Crystal record: Ge2TiSiO8 (Pmmm)

This crystal was modelled from GeSiO4 (P2/m; itself made from GeO2 by substitution) by replacing 50% of the Si by Ti in an ordered pattern.

Method
We optimised the atoms and lattice with plane-wave HSE06 in VASP, keeping the symmetry. We then ran G0W0@HSE06 (VASP) on the result. For comparison we relaxed it with r2SCAN (VASP).

Computing times, on virtual CPUs of a shared AMD EPYC server
Method | k-points | One run
HSE06 (VASP) | 3×6×3 | 27 min on 16 CPUs
r2SCAN (VASP) | 5×10×5 | 3.8 min on 2 CPUs
LAK (VASP) | 5×10×5 | 9.6 min on 1 CPU
SCAN+rVV10 (VASP) | 5×10×5 | 5.6 min on 2 CPUs
DD-r2SCANH (VASP) | 3×6×3 | 18 min on 16 CPUs
G0W0@HSE06 (VASP) | 2×5×2 | 54 min on 16 CPUs
evGW0@r2SCAN (VASP) | 2×5×2 | 28 min on 16 CPUs
RPA@r2SCAN (VASP) | n/a | 98 min on 16 CPUs
G0W0+BSE (VASP) | 5×11×5 | 46 min on 16 CPUs
One run is the wall time to compute the 12-atom cell from scratch, at fixed geometry with those k-points, plus any analysis of its bands, orbitals and charges, which differs between methods. One run of DD-r2SCANH (VASP) leaves out the run for its permittivity. Semilocal runs correct the energies, forces and stresses of HSE06 (VASP) for a coarse k-mesh, and a single run's time leaves them out. The time of a method with +BSE in its name includes its semilocal bands and screening, but not the run whose gap it borrows. The RPA's time for a cell covers about twenty starts of its program, on the primitive cell and several k-meshes, which count as one run.

The G0W0@HSE06 gap is rough, as its basis and k-mesh aren't fully converged. The HSE06 k-mesh is coarse, which can put its gap about 0.05 eV off.

Structure
data_Ge2TiSiO8
_symmetry_space_group_name_H-M 'Pmmm'
_symmetry_Int_Tables_number 47
_cell_length_a 2.824
_cell_length_b 6.215
_cell_length_c 6.276
_cell_angle_alpha 90
_cell_angle_beta 90
_cell_angle_gamma 90
loop_
_atom_site_label
_atom_site_fract_x
_atom_site_fract_y
_atom_site_fract_z
O1 0.5 0.5 0.3155
O2 0 0.3063 0
O3 0.5 0 0.1909
O4 0 0.2091 0.5
Ti1 0.5 0 0.5
Si1 0 0.5 0.5
Ge1 0.5 0.5 0
Ge2 0 0 0

Stability
At 0 K, the machine-learned potential SevenNet-0 finds no imaginary vibration in a supercell of 24 atoms. Its HSE06 energy of mixing from GeSiO4 and GeTiO4 in the Pmmm structure is +14 meV/atom. The RPA's numerical error is about 5 meV per atom in a crystal with a clear gap and 15 in one without, or at times three times that, so it doesn't resolve smaller differences. In RPA@r2SCAN (VASP), at the HSE06 geometry, this crystal's formation energy from the elements is −2.427 eV/atom, and its energy of mixing from GeSiO4 and GeTiO4 in the Pmmm structure is 19.4 meV/atom.

Properties
Property | Method and value
Band gap (eV) | HSE06 gives 3.08, G0W0@HSE06 gives 3.89, r2SCAN gives 1.75
Formation energy (eV/atom) | HSE06 gives −2.341, r2SCAN gives −2.459
Volume per atom (Å³) | HSE06 gives 9.18, r2SCAN gives 9.25
Harmonic-mean electron mass (m_e) | r2SCAN gives 0.957

In HSE06 the gap is direct; the valence edge is mainly O p; the conduction edge is mainly Ti d. The self-consistent evGW0@r2SCAN in the program VASP gives a band gap of 3.98 eV. Excitons were added by the Bethe-Salpeter equation (G0W0+BSE, in VASP), on r2SCAN bands moved rigidly to the gap of G0W0@HSE06. In tests, such excitons' binding energies lay 10 to 90% above those of published calculations. The ions are held still. In a polar crystal their screening weakens the real binding, at times severalfold if it is well under 1 eV. The equation's k-mesh and limited bands can put its refractive index 5% off, or 10% near the absorption edge. Too narrow a borrowed gap puts the excitons too low by as much, and an index too high. In G0W0+BSE, the lowest direct exciton's binding energy is 0.51 eV and the mean refractive index at 589 nm is 2.04. The binding energy counts from the smallest direct gap, and that exciton is dark or weak.